Computed properties of Na2Al2S3Se (C2)

Na2Al2S3Se was derived from Ag2Al2S3Se (C2) by replacing Ag by Na.

r2SCAN: meta-GGA DFT (our DFT code), gave the structure
HSE06: hybrid DFT (VASP), at the r2SCAN geometry
PBEsol: plane-wave DFT (our DFT code), relaxed for itself

Computing times, on virtual CPUs of a shared AMD EPYC server
Method | k-points | One run
r2SCAN (our DFT code) | 5×5×5 | 76 s on 1 CPU
PBEsol (our DFT code) | 5×5×5 | 49 s on 1 CPU
SCAN (GPAW) | 5×5×5 | not given
MGGAC (VASP) | 5×5×5 | not given
M06-SX (VASP) | 3×3×3 | not given
HSE06 (VASP) | 3×3×3 | not given
One run is the wall time to compute the 8-atom cell from scratch, at fixed geometry with those k-points, plus any analysis of its bands, orbitals and charges, which differs between methods.

The cell's proportions changed by 31% as it relaxed. The formation energy's elemental references include the S8 molecule.

The crystal is monoclinic, C2 (No. 5), with a = 11.106 Å, b = 6.318 Å, c = 6.403 Å, β = 123.7°. Its sites are Al 4c (0.3719, 0.018, 0.616); S 2b (0, 0.701, 1/2), 4c (0.2498, 0.267, 0.680); Se 2a (0, 0.323, 0); Na 4c (0.3635, 0.501, 0.122).

Property | r2SCAN | HSE06 | PBEsol
Band gap (eV) | 4.02 | 4.43 | 3.23
Formation energy (eV/atom) | −1.387 | n/a | −1.167
Volume per atom (Å³) | 23.37 | n/a | 23.08
Mean static permittivity | 7.3 | n/a | 8.1
Bulk modulus (GPa) | n/a | n/a | 34
Harmonic-mean electron mass (m_e) | 0.288 | n/a | 0.264

In r2SCAN the gap is nearly direct; the valence edge is mainly Se p and S p; the conduction edge is mainly Na s and S s. MGGAC in the program VASP disagrees on the harmonic-mean electron mass, giving 0.387 m_e. Local-orbital PBEsol in the program CP2K has no result, as its relaxation didn't settle in 14 steps.

At 0 K, r2SCAN finds no imaginary vibration at the zone centre, though the machine-learned potential MACE-MPA-0+D3(BJ) finds a vibration that is very soft or unstable.